Trigonal InSbCl3I3 from first principles

InSbCl3I3 was derived from BiSbCl3I3 (P3; itself made from BiI3 by substitution) by replacing Bi by In.

PBE+D3(BJ): plane-wave DFT (VASP), gave the structure
G0W0@PBE: many-body GW (VASP), at the PBE+D3(BJ) geometry
MACE-MPA-0+D3(BJ): machine-learned potential, relaxed for itself

Computing times, on virtual CPUs of a shared server
Method | k-points | One run
PBE+D3(BJ) (VASP) | 4×4×4 | not given
r2SCAN+D3(BJ) (GPAW) | 4×4×4 | 5.5 min on 2 CPUs
HSE06@PBE (GPAW) | 2×2×2 | 59 s on 2 CPUs
G0W0@PBE (VASP) | 2×2×2 | not given
MACE-MPA-0+D3(BJ) | n/a | under 1 s on 1 CPU
One run is the wall time to compute the 8-atom cell from scratch, at fixed geometry with those k-points, plus any analysis of its bands, orbitals and charges, which differs between methods.

The G0W0@PBE k-mesh misses a band edge, which was reached by a step of 0.28 eV along the PBE+D3(BJ) bands. Spin-orbit coupling is left out of the properties listed below, though the crystal holds I. The formation energy's elemental references include the I2 molecule.

Property | Method and value
Band gap (eV) | PBE+D3(BJ) gives 1.96, G0W0@PBE gives 3.18
Formation energy (eV/atom) | PBE+D3(BJ) gives −0.894, MACE-MPA-0+D3(BJ) gives −0.969
Volume per atom (Å³) | PBE+D3(BJ) gives 34.37, MACE-MPA-0+D3(BJ) gives 37.02
Mean static permittivity | PBE+D3(BJ) gives 14.7
Bulk modulus (GPa) | PBE+D3(BJ) gives 11

In PBE+D3(BJ) the gap is indirect; the valence edge is mainly I p; the conduction edge is mainly In s and I p.

At 0 K, PBE+D3(BJ) finds no imaginary vibration at the zone centre, though MACE-MPA-0+D3(BJ) finds almost no stiffness against one strain.

The crystal is trigonal (P3). Its primitive cell in POSCAR format:
InSbCl3I3
1.0
7.0709 0 0
-3.5354 6.1236 0
0 0 6.3503
Cl Sb I In
3 1 3 1
Direct
0.705 0.6959 0.7581
0.3041 0.0091 0.7581
0.9909 0.295 0.7581
0.6667 0.3333 0.982
0.3339 0.3362 0.2555
0.0022 0.6661 0.2555
0.6638 0.9978 0.2555
0 0 0.9771